Relaxed structures: MoS2

Biaxial strain was applied to MoS2 in the (0001) plane. Positive strain is tensile. The atoms and the rest of the lattice relaxed, so that the only stress is the imposed one.

MoS2 (R3m), +2.25% biaxial strain in the (0001) plane, relaxed in PBE+D3(BJ) (VASP):
{"group": "R3m", "cell": {"a": 3.223, "c": 17.749}, "sites": [["Mo", "3a", 0, 0, 0.0003], ["S", "3a", 0, 0, 0.5801], ["S", "3a", 0, 0, 0.7536]]}

MoS2 (R3m), +2.25% biaxial strain in the (0001) plane, other dimensions held, relaxed in PBE+D3(BJ) (VASP):
{"group": "R3m", "cell": {"a": 3.223, "c": 17.961}, "sites": [["Mo", "3a", 0, 0, 0.0002], ["S", "3a", 0, 0, 0.5811], ["S", "3a", 0, 0, 0.7527]]}
